Relaxed structures: Nb2C

Films of Nb2C with (010) faces were cut to different thicknesses. Each has the bulk's composition, and bare surfaces. The in-plane lattice was held at the bulk's, and all atoms relaxed.

The (010) surface of Nb2C (Pnma), 4.6 Å film, relaxed in r2SCAN:
18
Lattice="4.9771 0 0 0 10.9725 0 0 0 16.0729" pbc="T T F"
C 4.905 1.35 6.506
C 2.56 6.836 6.506
Nb 1.054 3.091 6.672
Nb 3.702 5.14 6.7
Nb 1.434 8.578 6.672
Nb 3.764 10.627 6.7
Nb 1.232 0.5 8.036
Nb 3.676 2.314 8.036
C 2.389 4.09 8.036
Nb 1.257 5.987 8.036
Nb 3.789 7.8 8.036
C 0.1 9.576 8.036
Nb 1.054 3.091 9.4
Nb 3.702 5.14 9.373
Nb 1.434 8.578 9.4
Nb 3.764 10.627 9.373
C 4.905 1.35 9.567
C 2.56 6.836 9.567

The (010) surface of Nb2C (Pnma), 4.6 Å film, relaxed in PBEsol:
18
Lattice="4.9485 0 0 0 10.8693 0 0 0 16.0729" pbc="T T F"
C 4.895 1.337 6.516
C 2.528 6.771 6.516
Nb 1.08 3.072 6.683
Nb 3.675 5.085 6.69
Nb 1.394 8.507 6.683
Nb 3.748 10.52 6.69
Nb 1.239 0.487 8.036
Nb 3.667 2.285 8.036
C 2.397 4.062 8.036
Nb 1.236 5.921 8.036
Nb 3.755 7.72 8.036
C 0.077 9.497 8.036
Nb 1.08 3.072 9.39
Nb 3.675 5.085 9.383
Nb 1.394 8.507 9.39
Nb 3.748 10.52 9.383
C 4.895 1.337 9.556
C 2.528 6.771 9.556

The (010) surface of Nb2C (Pnma), 6.1 Å film, relaxed in r2SCAN:
24
Lattice="4.9771 0 0 0 10.9725 0 0 0 17.6093" pbc="T T F"
C 0.002 1.301 6.487
C 2.487 6.787 6.487
Nb 1.04 3.109 6.627
Nb 3.716 5.148 6.607
Nb 1.448 8.595 6.627
Nb 3.75 10.634 6.607
Nb 1.247 0.476 8.008
Nb 3.743 2.305 8.011
C 2.461 4.141 7.971
Nb 1.242 5.962 8.008
Nb 3.722 7.791 8.011
C 0.028 9.627 7.971
C 4.949 1.345 9.639
Nb 1.255 3.182 9.598
Nb 3.735 5.011 9.602
C 2.516 6.832 9.639
Nb 1.234 8.668 9.598
Nb 3.73 10.497 9.602
Nb 1.227 0.339 11.003
Nb 3.529 2.377 10.982
Nb 1.261 5.825 11.003
Nb 3.937 7.863 10.982
C 2.491 4.185 11.123
C 4.975 9.671 11.123

The (010) surface of Nb2C (Pnma), 6.1 Å film, relaxed in PBEsol:
24
Lattice="4.9485 0 0 0 10.8693 0 0 0 17.6093" pbc="T T F"
C 4.938 1.302 6.498
C 2.485 6.736 6.498
Nb 3.683 5.079 6.609
Nb 3.74 10.514 6.609
Nb 1.054 3.097 6.652
Nb 1.42 8.531 6.652
Nb 1.232 0.478 8.022
Nb 3.701 2.27 8.017
C 2.444 4.098 7.996
Nb 1.243 5.912 8.022
Nb 3.722 7.704 8.017
C 0.03 9.532 7.996
C 4.918 1.337 9.613
Nb 1.227 3.165 9.593
Nb 3.706 4.957 9.587
C 2.505 6.772 9.613
Nb 1.248 8.6 9.593
Nb 3.717 10.392 9.587
Nb 1.209 0.355 11
Nb 3.529 2.338 10.957
Nb 1.266 5.79 11
Nb 3.894 7.773 10.957
C 2.463 4.133 11.111
C 0.011 9.568 11.111

The (010) surface of Nb2C (Pnma), 7.7 Å film, relaxed in r2SCAN:
30
Lattice="4.9771 0 0 0 10.9725 0 0 0 19.1458" pbc="T T F"
C 4.971 1.311 6.496
C 2.494 6.797 6.496
Nb 1.06 3.123 6.638
Nb 3.668 5.125 6.583
Nb 1.429 8.61 6.638
Nb 3.797 10.611 6.583
Nb 1.302 0.481 7.987
Nb 3.745 2.295 7.987
C 2.429 4.14 7.975
Nb 1.187 5.967 7.987
Nb 3.72 7.781 7.987
C 0.06 9.626 7.975
C 0.026 1.345 9.573
Nb 1.2 3.223 9.573
Nb 3.662 5.008 9.573
C 2.463 6.832 9.573
Nb 1.289 8.71 9.573
Nb 3.804 10.495 9.573
Nb 1.302 0.481 11.159
Nb 3.745 2.295 11.158
C 2.429 4.14 11.171
Nb 1.187 5.967 11.159
Nb 3.72 7.781 11.158
C 0.06 9.626 11.171
Nb 1.06 3.123 12.507
Nb 1.429 8.61 12.507
C 4.971 1.311 12.65
Nb 3.668 5.125 12.563
C 2.494 6.797 12.65
Nb 3.797 10.611 12.563

The (010) surface of Nb2C (Pnma), 7.7 Å film, relaxed in PBEsol:
30
Lattice="4.9485 0 0 0 10.8693 0 0 0 19.1458" pbc="T T F"
C 4.933 1.307 6.514
C 2.49 6.742 6.514
Nb 3.654 5.065 6.603
Nb 3.769 10.5 6.603
Nb 1.069 3.1 6.662
Nb 1.405 8.535 6.662
Nb 1.28 0.475 8.001
Nb 3.707 2.27 8.001
C 2.421 4.096 7.995
Nb 1.195 5.91 8.001
Nb 3.716 7.704 8.001
C 0.053 9.531 7.995
C 0.014 1.34 9.573
Nb 1.196 3.193 9.573
Nb 3.65 4.966 9.573
C 2.46 6.775 9.573
Nb 1.279 8.627 9.573
Nb 3.773 10.4 9.573
Nb 1.28 0.475 11.145
Nb 3.707 2.27 11.144
Nb 1.195 5.91 11.145
Nb 3.716 7.704 11.144
C 2.421 4.096 11.151
C 0.053 9.531 11.151
Nb 1.069 3.1 12.484
Nb 3.654 5.065 12.543
Nb 1.405 8.535 12.484
Nb 3.769 10.5 12.543
C 4.933 1.307 12.632
C 2.49 6.742 12.632

The (010) surface of Nb2C (Pnma), 9.2 Å film, relaxed in r2SCAN:
36
Lattice="4.9771 0 0 0 10.9725 0 0 0 20.6822" pbc="T T F"
C 4.959 1.328 6.495
C 2.506 6.814 6.495
Nb 1.045 3.145 6.644
Nb 3.651 5.12 6.567
Nb 1.443 8.631 6.644
Nb 3.814 10.606 6.567
Nb 1.281 0.493 7.976
Nb 3.711 2.293 7.975
C 2.43 4.15 7.986
Nb 1.208 5.979 7.976
Nb 3.754 7.779 7.975
C 0.059 9.636 7.986
Nb 1.201 3.231 9.548
Nb 3.693 5.007 9.545
Nb 1.287 8.717 9.548
Nb 3.772 10.493 9.545
C 4.97 1.355 9.562
C 2.496 6.841 9.562
Nb 1.205 0.479 11.137
Nb 3.69 2.255 11.134
C 2.481 4.131 11.12
Nb 1.284 5.965 11.137
Nb 3.776 7.742 11.134
C 0.007 9.617 11.12
C 4.918 1.336 12.696
Nb 1.223 3.193 12.707
Nb 3.77 4.994 12.706
C 2.547 6.823 12.696
Nb 1.266 8.68 12.707
Nb 3.696 10.48 12.706
Nb 3.534 2.341 14.038
Nb 3.932 7.828 14.038
Nb 1.163 0.367 14.115
Nb 1.326 5.853 14.115
C 2.471 4.158 14.188
C 0.018 9.644 14.188

The (010) surface of Nb2C (Pnma), 9.2 Å film, relaxed in PBEsol:
36
Lattice="4.9485 0 0 0 10.8693 0 0 0 20.6822" pbc="T T F"
C 4.922 1.322 6.515
C 2.501 6.757 6.515
Nb 3.636 5.059 6.592
Nb 3.786 10.494 6.592
Nb 1.054 3.12 6.675
Nb 1.42 8.555 6.675
Nb 1.261 0.486 7.997
Nb 3.676 2.263 7.995
C 2.422 4.104 8.01
Nb 1.213 5.921 7.997
Nb 3.747 7.698 7.995
C 0.052 9.539 8.01
C 4.936 1.348 9.565
Nb 1.193 3.201 9.555
Nb 3.672 4.96 9.55
C 2.486 6.782 9.565
Nb 1.281 8.635 9.555
Nb 3.751 10.395 9.55
Nb 1.198 0.474 11.132
Nb 3.668 2.234 11.127
C 2.462 4.087 11.117
Nb 1.276 5.909 11.132
Nb 3.755 7.669 11.127
C 0.012 9.522 11.117
C 4.896 1.33 12.672
Nb 1.202 3.171 12.687
Nb 3.735 4.949 12.686
C 2.526 6.765 12.672
Nb 1.273 8.606 12.687
Nb 3.687 10.383 12.686
Nb 3.529 2.314 14.007
Nb 3.894 7.749 14.007
Nb 1.162 0.376 14.09
Nb 1.312 5.81 14.09
C 2.447 4.113 14.167
C 0.027 9.547 14.167
